Relaxed structures: Mo2S3Se

Superlattices of Mo2S3Se and W2S3Se were built with (0001) interfaces. Each has n planes of Mo and then n of W, and n was varied. Each stands free: its atoms and lattice relaxed, so the two kinds of layer share one in-plane lattice. The two pure crystals are given unstrained, in the same structure.

MoWS3Se (P3m1), 1 + 1 superlattice, relaxed in PBE+D3(BJ) (VASP):
{"group": "P3m1", "cell": {"a": 3.181, "c": 12.271}, "sites": [["Mo", "1a", 0, 0, 0.7424], ["S", "1a", 0, 0, 0.1251], ["S", "1a", 0, 0, 0.3802], ["S", "1b", "1/3", "2/3", 0.6169], ["Se", "1b", "1/3", "2/3", 0.8828], ["W", "1b", "1/3", "2/3", 0.2526]]}
